Orthorhombic RbV3F10 from first principles

The starting structure is that of CsSc3F10 (Pmma), with Sc replaced by V, and Cs replaced by Rb.

Method
VASP relaxed the atoms and the lattice in PBE+U, with PBE PAW potentials (F, V_pv, Rb_sv), a 520 eV cutoff, Gaussian smearing of 0.05 eV, U = 3.25 eV on V d and 3×3×4 k-points along the computed cell's own vectors. r2SCAN was run once at that geometry, with no U, from the same starting spins. The spins are collinear and spin–orbit coupling is left out, so no moment has an orbital part. An atom's moment is the part within a sphere round it, so the atoms' moments needn't add up to the cell's. In a test, such moments on V to Ni lay typically 0.2 to 0.4 μB from measured ordered moments. In a test, a search of spin orders like the one below ended with antiparallel spins for three in four known antiferromagnets, and with parallel ones for seven in eight ferromagnets.

Computing times, on virtual CPUs of a shared Intel Xeon server
Method | k-points | Work | Runs | Total CPU time
PBE+U (VASP) | 3×3×4 | 1 cell of 28 atoms, relaxed | 10 | 8.7 h
r2SCAN (VASP) | 3×3×4 | 1 cell of 28 atoms, fixed geometry | 1 | 1.7 h
A total includes any relaxation, mostly from another method's geometry, and further runs for band edges, spin states, other properties or references, whose cells and meshes can differ.

The PBE+U formation energy is against the pure elements, each relaxed by the same method but with no U on V. It includes the fitted corrections of Wang et al. (2021) that the Materials Project uses: −0.462 eV for each F and −1.700 eV for each V. In a test on known compounds, such values lay typically 0.05 eV per atom from measured enthalpies, and over 0.18 in one case of ten. It doesn't show whether the crystal is stable against other compounds.

Structure
The crystal is orthorhombic (Pmma). Its 28-atom cell in extended XYZ format, in Å:
28
Lattice="7.8524 0 0 0 7.4137 0 0 0 6.6012" pbc="T T T"
F 3.556 3.707 5.509
F 7.482 3.707 1.092
F 4.296 3.707 1.092
F 0.37 3.707 5.509
F 3.926 0 0
F 0 0 0
F 0.228 1.474 4.6
F 4.154 5.94 2.001
F 7.625 1.474 2.001
F 3.698 5.94 4.6
F 5.889 2.028 6.174
F 1.963 5.385 0.427
F 1.963 2.028 0.427
F 5.889 5.385 6.174
F 5.889 0 3.608
F 1.963 0 2.993
F 3.698 1.474 4.6
F 7.625 5.94 2.001
F 4.154 1.474 2.001
F 0.228 5.94 4.6
V 3.926 0 3.301
V 0 0 3.301
V 3.926 5.416 0
V 0 1.998 0
V 3.926 1.998 0
V 0 5.416 0
Rb 5.889 3.707 3.512
Rb 1.963 3.707 3.089

Spin moments in μB, in the same order of atoms:
PBE+U: 0.00 0.00 0.00 0.00 0.00 0.00 0.00 0.00 0.00 0.00 0.00 0.00 0.00 0.00 0.00 0.00 0.00 0.00 0.00 0.00 1.89 −1.89 1.90 1.89 −1.89 −1.90 0.00 0.00
r2SCAN: 0.00 0.00 0.00 0.00 0.00 0.00 −0.01 0.00 −0.01 0.00 0.00 0.00 0.00 0.00 0.00 0.00 0.01 0.00 0.01 0.00 1.85 −1.85 1.86 1.85 −1.85 −1.86 0.00 0.00

Results
Property | Method and value
Net spin moment of the 28-atom cell | PBE+U gives 0.00 μB, r2SCAN gives 0.00 μB
Formation energy | PBE+U gives −3.200 eV/atom
Volume | PBE+U gives 13.72 Å³ per atom

In PBE+U the state given has antiparallel spins that cancel, and a gap at the computed k-points. Its spins started with sizes of 3 μB on V. The crystal was first relaxed from a start with parallel spins, and two other patterns of signs were then tried at that geometry. The lower lay 162 meV per atom of V below the first state, so it was relaxed in its turn and is the one given. The first had parallel spins, with a net moment of 12.00 μB for this cell. An order that wasn't tried may lie lower. The relaxation kept the symmetry of the atoms and their starting spins. Any distortions of under 0.02 Å were then averaged out.